Relaxed structures: AlN

One point defect at a time was put into AlN: N vacancy; Al vacancy; N interstitial. The perfect cell has 54 atoms. Its lattice was held, and the atoms relaxed.

A neutral N vacancy in AlN (F-43m), 54-atom cell, spin-polarized, relaxed in PBE (Quantum ESPRESSO):
{"group": "F-43m", "cell": {"a": 13.219}, "sites": [["Al", "4c", 0.25, 0.25, 0.25], ["Al", "16e", 0.0831, 0.0831, 0.5831], ["Al", "16e", 0.0839, 0.0839, 0.9161], ["Al", "24g", 0.0837, 0.25, 0.75], ["Al", "48h", 0.0831, 0.0831, 0.2502], ["N", "16e", 0.1666, 0.1666, 0.3334], ["N", "16e", 0.1667, 0.1667, 0.6667], ["N", "24f", 0, 0, 0.3334], ["N", "48h", 0.0002, 0.1666, 0.1666]]}

A neutral Al vacancy in AlN (F-43m), 54-atom cell, spin-polarized, relaxed in PBE (Quantum ESPRESSO):
{"group": "F-43m", "cell": {"a": 13.219}, "sites": [["Al", "16e", 0.1667, 0.1667, 0.3333], ["Al", "16e", 0.1667, 0.1667, 0.6667], ["Al", "24f", 0, 0, 0.3332], ["Al", "48h", 0.0016, 0.1672, 0.8328], ["N", "4d", 0.25, 0.25, 0.75], ["N", "16e", 0.0833, 0.0833, 0.4167], ["N", "16e", 0.0929, 0.0929, 0.0929], ["N", "24g", 0.0833, 0.25, 0.25], ["N", "48h", 0.0836, 0.0836, 0.7497]]}

A neutral N interstitial in AlN (F-43m), 54-atom cell, spin-polarized, relaxed in PBE (Quantum ESPRESSO):
55
Lattice="0 6.6096 6.6096 6.6096 0 6.6096 6.6096 6.6096 0" pbc="T T T"
Al 2.178 0.009 2.175
Al 4.369 2.215 2.179
N 3.268 3.388 3.185
N 7.655 7.721 3.249
N 5.497 5.496 3.297
Al 1.947 2.453 4.151
Al 6.602 2.205 4.401
Al 4.38 4.377 4.39
Al 8.795 4.415 4.388
Al 6.581 6.618 4.381
N 9.745 8.565 5.338
N 5.544 3.322 5.495
N 3.283 5.49 5.486
N 7.693 5.528 5.483
N 5.482 7.717 5.481
N 7.591 9.998 5.471
N 10.198 7.349 5.793
Al 8.788 2.213 6.588
Al 6.592 4.431 6.583
Al 4.375 6.613 6.578
Al 13.208 6.609 6.611
Al 6.585 8.825 6.572
Al 4.402 11.004 6.605
Al 8.797 10.986 6.584
Al 4.454 2.262 6.657
Al 8.774 6.516 6.665
N 7.685 3.33 7.685
N 5.485 5.53 7.688
N 9.921 5.483 7.72
N 3.278 7.717 7.686
N 7.707 7.723 7.672
N 12.144 7.719 7.738
N 5.5 9.901 7.703
N 9.902 9.932 7.747
N 7.703 12.105 7.7
Al 6.57 2.229 8.773
Al 4.38 4.431 8.795
Al 8.777 4.458 8.755
Al 6.578 6.645 8.781
Al 11.017 6.609 8.801
Al 8.807 8.815 8.805
Al 6.598 11.01 8.801
N 7.674 5.539 9.877
N 5.469 7.723 9.91
N 9.901 7.704 9.9
N 7.7 9.909 9.903
N 12.092 9.94 9.888
N 9.89 12.138 9.896
Al 6.552 4.458 10.98
Al 4.462 6.517 10.977
Al 8.797 6.604 11
Al 10.995 8.823 10.991
N 7.697 7.704 12.104
N 9.897 9.924 12.1
N 12.127 12.093 12.124
